Relaxed structures: Fe3Ga

In Fe3Ga, one Fe atom in 24 was replaced by V or W. All runs used one cell of 32 atoms, in which the atoms and the lattice relaxed.

V substituting for Fe in Fe3Ga (Pm-3m), 1 in 24, spin-polarized, relaxed in PBEsol (doubtful):
{"group": "P4/mmm", "cell": {"a": 7.242, "c": 7.11}, "sites": [["Fe", "1b", 0, 0, 0.5], ["Fe", "1c", 0.5, 0.5, 0], ["Fe", "1d", 0.5, 0.5, 0.5], ["Fe", "2e", 0, 0.5, 0.5], ["Fe", "2f", 0, 0.5, 0], ["Fe", "8s", 0, 0.2512, 0.2468], ["Fe", "8t", 0.2498, 0.5, 0.2525], ["Ga", "4j", 0.2558, 0.2558, 0], ["Ga", "4k", 0.2482, 0.2482, 0.5], ["V", "1a", 0, 0, 0]]}

W substituting for Fe in Fe3Ga (Pm-3m), 1 in 24, spin-polarized, relaxed in PBEsol:
{"group": "P4/mmm", "cell": {"a": 7.276, "c": 7.1}, "sites": [["Fe", "1b", 0, 0, 0.5], ["Fe", "1c", 0.5, 0.5, 0], ["Fe", "1d", 0.5, 0.5, 0.5], ["Fe", "2e", 0, 0.5, 0.5], ["Fe", "2f", 0, 0.5, 0], ["Fe", "8s", 0, 0.2551, 0.2487], ["Fe", "8t", 0.2505, 0.5, 0.2538], ["Ga", "4j", 0.2585, 0.2585, 0], ["Ga", "4k", 0.2482, 0.2482, 0.5], ["W", "1a", 0, 0, 0]]}
